Crystal record: BeZrIrAl (P-43m)

This crystal was modelled from MgZrIrAl (F-43m) by replacing Mg by Be, then rearranging the Al and Zr atoms into a pattern of space group P-43m.

r2SCAN: meta-GGA DFT (VASP), gave the structure
PBEsol: plane-wave DFT (VASP), relaxed for itself
PET-OMat-S: machine-learned potential, relaxed for itself

Computing times, on virtual CPUs of a shared Intel Xeon server
Method | k-points | One run
r2SCAN (VASP) | 5×5×5 | 3.3 min on 1 CPU
PBEsol (VASP) | 5×5×5 | 1.8 min on 1 CPU
r2SCAN-L (VASP) | 5×5×5 | 2.9 min on 1 CPU
LAK (VASP) | 5×5×5 | 2.8 min on 2 CPUs
PET-OMat-S | n/a | under 1 s on 1 CPU
One run is the wall time to compute the 16-atom cell from scratch, at fixed geometry with those k-points, plus any analysis of its bands, orbitals and charges, which differs between methods.

A machine-learned potential finds that this structure, once disturbed, distorts and gains at least 18 meV per atom. Optical values are for the mean permittivity over polarisations, from direct transitions, broadened by 0.1 eV or more, and lack excitons, local fields and phonons. They have a k-mesh of their own (8×8×8), which can leave them a few per cent off. Free electrons have Gaussian fillings of 0.2 eV here, and an assumed damping of 0.1 eV. In tests on known metals, the reflectance of orange or red light was typically 5 points off, but up to 30 in coloured ones such as copper and gold. In tests on known crystals, the index and extinction at 193 nm were typically 0.1 off, and at times 0.6. The density of states is a broadened average over interpolated bands, and can be 20% or more from the value at the Fermi level itself.

Property | Method and value
Formation energy (eV/atom) | r2SCAN gives −0.565, PBEsol gives −0.490, PET-OMat-S gives −0.517
Volume per atom (Å³) | r2SCAN gives 15.06, PBEsol gives 14.84, PET-OMat-S gives 15.15
Reflectance at 589 nm (%) | r2SCAN gives 43.9, PBEsol gives 46.0
Refractive index at 589 nm | r2SCAN gives 4.06, PBEsol gives 4.42
Extinction coefficient at 193 nm | r2SCAN gives 2.72, PBEsol gives 2.73
Density of states within 0.4 eV of E_F (states/eV per atom) | r2SCAN gives 0.44, PBEsol gives 0.54

It has no band gap in r2SCAN, and the states at the Fermi level are mainly Zr d and Ir d.

At 0 K, PET-OMat-S finds it unstable, with imaginary vibration at the zone centre (down to 65i cm⁻¹). In r2SCAN another ordering, of space group F-43m, lies 135 meV/atom lower.

Cubic, P-43m (No. 215), with a = 6.223 Å
Be 4e (0.281, 0.281, 0.281)
Al 3c (0, 1/2, 1/2), 1b (1/2, 1/2, 1/2)
Zr 1a (0, 0, 0), 3d (0, 0, 1/2)
Ir 4e (0.259, 0.259, 0.741)